Relaxed structures: Cd5Al2

In Cd5Al2, every Cd atom was replaced by Pd or Au. Each began in the structure of Cd5Al2, and the atoms and the lattice relaxed within its symmetry.

Cd5Al2 (C2/c), relaxed in r2SCAN (VASP):
{"group": "C2/c", "cell": {"a": 13.616, "b": 5.304, "c": 8.013, "beta": 90.52}, "sites": [["Al", "8f", 0.0633, 0.341, 0.8912], ["Cd", "4e", 0, 0.1705, 0.25], ["Cd", "8f", 0.139, 0.1673, 0.5389], ["Cd", "8f", 0.215, 0.3368, 0.1726]]}

Cd5Al2 (C2/c), relaxed in PBEsol (VASP):
{"group": "C2/c", "cell": {"a": 13.467, "b": 5.267, "c": 7.968, "beta": 90.04}, "sites": [["Al", "8f", 0.0648, 0.3396, 0.8915], ["Cd", "4e", 0, 0.1697, 0.25], ["Cd", "8f", 0.1397, 0.1675, 0.5385], ["Cd", "8f", 0.2148, 0.3354, 0.1731]]}

Pd5Al2 (C2/c), relaxed in PBEsol (VASP):
{"group": "C2/c", "cell": {"a": 12.462, "b": 4.491, "c": 7.228, "beta": 97.51}, "sites": [["Al", "8f", 0.0838, 0.2917, 0.6017], ["Pd", "4e", 0, 0.2485, 0.25], ["Pd", "8f", 0.1239, 0.2022, 0.9513], ["Pd", "8f", 0.2175, 0.3117, 0.3193]]}

Au5Al2 (C2/c), relaxed in PBEsol (VASP):
{"group": "C2/c", "cell": {"a": 12.587, "b": 5.035, "c": 7.28, "beta": 93.65}, "sites": [["Al", "8f", 0.084, 0.3234, 0.5976], ["Au", "4e", 0, 0.2208, 0.25], ["Au", "8f", 0.1223, 0.186, 0.949], ["Au", "8f", 0.2198, 0.3388, 0.3185]]}

Au5Al2 (C2/c), held on the lattice of Cd5Al2, relaxed in r2SCAN (VASP):
{"group": "C2/c", "cell": {"a": 13.608, "b": 5.304, "c": 8.017, "beta": 90.48}, "sites": [["Al", "8f", 0.1007, 0.3708, 0.951], ["Au", "4e", 0, 0.2842, 0.25], ["Au", "8f", 0.0799, 0.2031, 0.6155], ["Au", "8f", 0.2271, 0.1825, 0.1797]]}

Au5Al2 (C2/c), held on the lattice of Cd5Al2, relaxed in PBEsol (VASP):
{"group": "C2/c", "cell": {"a": 13.462, "b": 5.268, "c": 7.97, "beta": 90.04}, "sites": [["Al", "8f", 0.1135, 0.3874, 0.9326], ["Au", "4e", 0, 0.2957, 0.25], ["Au", "8f", 0.0691, 0.1887, 0.602], ["Au", "8f", 0.2131, 0.2055, 0.1932]]}
